Relaxed structures: MgCoF5

One point defect at a time was put into MgCoF5: F vacancy (site 3 of 3); Mg vacancy; Co vacancy. The perfect cell has 28 atoms. Its lattice was held, and the atoms relaxed.

MgCoF5 (C2/c), spin-polarized, not the ground state, relaxed in r2SCAN:
{"group": "C2/c", "cell": {"a": 8.384, "b": 6.113, "c": 7.26, "beta": 115.97}, "sites": [["Co", "4a", 0, 0, 0], ["F", "4e", 0, 0.1269, 0.75], ["F", "8f", 0.0217, 0.3077, 0.4553], ["F", "8f", 0.2408, 0.0352, 0.132], ["Mg", "4e", 0, 0.4679, 0.75]]}

MgCoF5 (C2/c), spin-polarized, not the ground state, relaxed in PBEsol:
{"group": "C2/c", "cell": {"a": 8.418, "b": 6.138, "c": 7.267, "beta": 115.85}, "sites": [["Co", "4a", 0, 0, 0], ["F", "4e", 0, 0.1275, 0.75], ["F", "8f", 0.0191, 0.3086, 0.4561], ["F", "8f", 0.2402, 0.0313, 0.1301], ["Mg", "4e", 0, 0.4676, 0.75]]}

MgCoF5 (C2/c), spin-polarized, not the ground state, relaxed in r2SCAN+rVV10:
{"group": "C2/c", "cell": {"a": 8.351, "b": 6.094, "c": 7.224, "beta": 115.9}, "sites": [["Co", "4a", 0, 0, 0], ["F", "4e", 0, 0.1268, 0.75], ["F", "8f", 0.024, 0.3081, 0.4565], ["F", "8f", 0.241, 0.0381, 0.1335], ["Mg", "4e", 0, 0.467, 0.75]]}

A neutral F vacancy (site 3 of 3) in MgCoF5 (C2/c), 28-atom cell, spin-polarized, not the ground state, relaxed in r2SCAN:
27
Lattice="0 -6.1134 0 -1.0107 3.0567 -6.5268 8.3843 0 0.0025" pbc="T T T"
Co 3.27 0.077 -6.492
F 2.701 -1.699 -6.173
F 6.788 1.443 -6.085
F 0.581 -3.224 -5.789
F 4.812 -0.241 -5.571
Mg 2.387 -3.259 -5.115
Mg 6.689 -0.16 -5.054
F 2.344 0.815 -4.883
F 6.593 -2.23 -4.838
F 4.025 -3.298 -4.153
F 0.014 -0.286 -4.208
F 1.774 -2.088 -3.533
F 6.049 1.017 -3.477
Co 5.648 -3.184 -3.365
Co 1.588 -0.112 -3.27
F 1.041 -4.438 -2.794
F 5.882 -1.517 -2.534
F 3.276 0.006 -2.508
Mg 5.097 0.139 -1.758
Mg 1.086 -2.86 -1.743
F 0.683 -0.883 -1.651
F 5 -3.869 -1.608
F 6.796 -5.632 -0.889
F 2.746 -2.658 -0.931
F 0.269 -3.959 -0.281
F 4.554 -1.022 -0.206
Co 8.348 -5.983 -0.022

A neutral F vacancy (site 3 of 3) in MgCoF5 (C2/c), 28-atom cell, spin-polarized, not the ground state, relaxed in PBEsol:
27
Lattice="0 -6.1377 0 -1.0266 3.0689 -6.5415 8.4179 0 0.0176" pbc="T T T"
Co 3.289 -0.007 -6.473
F 2.926 -1.91 -6.315
F 6.894 1.367 -6.217
F 0.568 -3.175 -5.785
F 4.812 -0.232 -5.476
Mg 2.344 -3.32 -5.057
Mg 6.705 -0.125 -5.026
F 6.577 -2.226 -4.863
F 2.31 0.751 -4.897
F -0.014 -0.333 -4.174
F 4.022 -3.381 -4.126
F 6.259 1.28 -3.571
F 1.851 -2.041 -3.53
Co 5.631 -3.09 -3.364
Co 1.571 -0.076 -3.264
F 1.051 -4.369 -2.916
F 5.698 -1.357 -2.668
F 3.231 0.12 -2.437
Mg 1.076 -2.866 -1.722
F 0.726 -0.866 -1.653
F 5.12 -3.812 -1.607
Mg 4.961 0.206 -1.514
F 2.747 -2.872 -0.894
F 6.783 0.391 -0.886
F 0.239 -4.031 -0.316
F 4.54 -1.16 -0.155
Co 8.365 -6.024 -0.016

A neutral F vacancy (site 3 of 3) in MgCoF5 (C2/c), 28-atom cell, spin-polarized, not the ground state, relaxed in r2SCAN+rVV10:
27
Lattice="0 -6.0936 0 -1.0122 3.0468 -6.499 8.3508 0 0.0095" pbc="T T T"
Co 3.251 0.077 -6.462
F 2.616 -1.683 -6.17
F 6.691 1.429 -6.091
F 0.559 -3.286 -5.744
F 4.772 -0.292 -5.525
Mg 2.375 -3.243 -5.097
Mg 6.654 -0.163 -5.036
F 6.578 -2.229 -4.804
F 2.348 0.819 -4.85
F 0.013 -0.264 -4.2
F 4.01 -3.24 -4.131
F 1.751 -2.08 -3.528
F 6.015 1.003 -3.467
Co 5.635 -3.175 -3.338
Co 1.582 -0.11 -3.256
F 1.036 -4.423 -2.772
F 5.9 -1.522 -2.49
F 3.269 -0.011 -2.491
Mg 1.08 -2.848 -1.727
Mg 5.088 0.132 -1.747
F 4.97 -3.862 -1.598
F 0.67 -0.878 -1.649
F 6.777 -5.569 -0.887
F 2.745 -2.596 -0.938
F 0.301 -3.952 -0.261
F 4.565 -1.008 -0.183
Co 8.315 -5.973 -0.014

A neutral Mg vacancy in MgCoF5 (C2/c), 28-atom cell, spin-polarized, not the ground state, relaxed in r2SCAN:
27
Lattice="0 -6.1134 0 -1.0107 3.0567 -6.5268 8.3843 0 0.0025" pbc="T T T"
Co 7.372 -2.947 -6.518
Co 3.184 -0.112 -6.513
F 2.986 -1.918 -6.409
F 7.053 1.337 -6.169
F 0.524 -3.011 -5.782
F 4.829 -0.272 -5.653
F 6.578 -2.213 -4.893
Mg 6.578 -0.116 -4.893
F 2.386 0.384 -4.894
F -0.057 -0.272 -4.135
F 4.248 -3.011 -4.007
F 6.103 1.337 -3.617
F 1.786 -1.918 -3.38
Co 5.784 -2.947 -3.268
Co 1.588 -0.112 -3.275
F 5.615 -1.048 -2.963
F 1.133 -4.522 -2.792
F 7.382 -2.815 -2.448
F 3.212 0.123 -2.383
F 5.051 -3.807 -1.65
Mg 0.85 -2.863 -1.746
F 0.731 -0.75 -1.612
Mg 4.933 0.193 -1.515
F 2.571 -2.934 -0.879
F 6.785 0.242 -0.811
F 4.65 -1.465 -0.47
F 0.168 -4.104 -0.299

A neutral Mg vacancy in MgCoF5 (C2/c), 28-atom cell, spin-polarized, not the ground state, relaxed in PBEsol (doubtful):
27
Lattice="0 -6.1377 0 -1.0266 3.0689 -6.5415 8.4179 0 0.0176" pbc="T T T"
Co 7.348 -3.011 -6.478
F 7.077 1.344 -6.219
F 0.445 -3.111 -5.695
F 4.883 -0.235 -5.714
F 6.596 -2.389 -4.891
Mg 6.596 -0.132 -4.891
F 2.387 0.307 -4.899
F 4.328 -3.111 -4.104
F -0.109 -0.235 -4.085
F 6.114 1.344 -3.562
Co 5.843 -3.011 -3.303
Co 1.586 -0.048 -3.253
F 1.702 -1.874 -3.21
F 5.636 -1.193 -3.05
F 1.174 -4.466 -2.823
F 3.28 0.149 -2.452
F 7.434 -2.854 -2.44
F 5.088 -3.612 -1.781
Mg 0.822 -2.899 -1.707
Mg 4.978 0.17 -1.551
F 0.712 -0.543 -1.476
F 2.52 -2.92 -0.805
F 6.785 0.215 -0.8
F 4.627 -1.397 -0.435
F 0.164 -4.262 -0.208
F 4.098 -4.943 -0.048
Co 4.214 -3.117 -0.004

A neutral Mg vacancy in MgCoF5 (C2/c), 28-atom cell, spin-polarized, not the ground state, relaxed in r2SCAN+rVV10:
27
Lattice="0 -6.0936 0 -1.0122 3.0468 -6.499 8.3508 0 0.0095" pbc="T T T"
Co -1.004 -2.937 -6.492
Co 3.163 -0.111 -6.48
F 2.953 -1.916 -6.367
F 7.018 1.328 -6.14
F 0.529 -3.011 -5.748
F 4.805 -0.29 -5.622
F 6.548 -2.21 -4.866
Mg 6.548 -0.121 -4.866
F 2.372 0.408 -4.871
F -0.06 -0.29 -4.12
F 4.216 -3.011 -3.993
F 6.078 1.328 -3.592
F 1.792 -1.916 -3.375
Co 1.582 -0.111 -3.262
Co 5.749 -2.937 -3.25
F 5.578 -1.037 -2.953
F 1.107 -4.505 -2.785
F 7.342 -2.794 -2.423
F 3.195 0.134 -2.36
Mg 0.842 -2.851 -1.74
F 5.023 -3.799 -1.638
F 0.734 -0.752 -1.604
Mg 4.915 0.196 -1.502
F 2.562 -2.913 -0.883
F 6.766 0.252 -0.81
F 4.65 -1.458 -0.457
F 0.179 -4.084 -0.29

A neutral Co vacancy in MgCoF5 (C2/c), 28-atom cell, spin-polarized, not the ground state, relaxed in r2SCAN:
{"group": "P-1", "cell": {"a": 6.113, "b": 7.278, "c": 8.384, "alpha": 98.0, "beta": 90.0, "gamma": 114.84}, "sites": [["Co", "1f", 0.5, 0, 0.5], ["Co", "2i", 0.2519, 0.489, 0.2455], ["F", "2i", 0.0497, 0.1683, 0.8344], ["F", "2i", 0.0699, 0.5721, 0.8086], ["F", "2i", 0.1392, 0.381, 0.4349], ["F", "2i", 0.2047, 0.0329, 0.5171], ["F", "2i", 0.259, 0.7481, 0.3588], ["F", "2i", 0.2791, 0.2619, 0.159], ["F", "2i", 0.3079, 0.9476, 0.0373], ["F", "2i", 0.3568, 0.608, 0.0637], ["F", "2i", 0.4231, 0.4094, 0.68], ["F", "2i", 0.4262, 0.8612, 0.6714], ["Mg", "2i", 0.0716, 0.2261, 0.6165], ["Mg", "2i", 0.4155, 0.778, 0.8891]]}

A neutral Co vacancy in MgCoF5 (C2/c), 28-atom cell, spin-polarized, not the ground state, relaxed in PBEsol:
{"group": "P-1", "cell": {"a": 6.138, "b": 7.298, "c": 8.418, "alpha": 98.2, "beta": 90.0, "gamma": 114.87}, "sites": [["Co", "1f", 0.5, 0, 0.5], ["Co", "2i", 0.2493, 0.4867, 0.246], ["F", "2i", 0.0538, 0.1711, 0.831], ["F", "2i", 0.0723, 0.5708, 0.8061], ["F", "2i", 0.1365, 0.3794, 0.4343], ["F", "2i", 0.2055, 0.0327, 0.5174], ["F", "2i", 0.264, 0.75, 0.3614], ["F", "2i", 0.2741, 0.2581, 0.1562], ["F", "2i", 0.3109, 0.9467, 0.0367], ["F", "2i", 0.353, 0.6062, 0.0658], ["F", "2i", 0.4278, 0.4172, 0.6778], ["F", "2i", 0.4284, 0.863, 0.6714], ["Mg", "2i", 0.0744, 0.2279, 0.618], ["Mg", "2i", 0.4186, 0.7772, 0.8898]]}

A neutral Co vacancy in MgCoF5 (C2/c), 28-atom cell, spin-polarized, not the ground state, relaxed in r2SCAN+rVV10:
{"group": "P-1", "cell": {"a": 6.094, "b": 7.249, "c": 8.351, "alpha": 98.09, "beta": 90.0, "gamma": 114.85}, "sites": [["Co", "1f", 0.5, 0, 0.5], ["Co", "2i", 0.2377, 0.4876, 0.2452], ["F", "2i", 0.0109, 0.5865, 0.3201], ["F", "2i", 0.0149, 0.7424, 0.841], ["F", "2i", 0.1158, 0.1677, 0.8369], ["F", "2i", 0.171, 0.9659, 0.4827], ["F", "2i", 0.2455, 0.3812, 0.4355], ["F", "2i", 0.2473, 0.6064, 0.063], ["F", "2i", 0.3605, 0.0543, 0.9632], ["F", "2i", 0.4343, 0.8587, 0.671], ["F", "2i", 0.4893, 0.7494, 0.357], ["F", "2i", 0.4972, 0.5685, 0.8086], ["Mg", "2i", 0.1553, 0.2273, 0.6184], ["Mg", "2i", 0.3594, 0.7772, 0.8888]]}
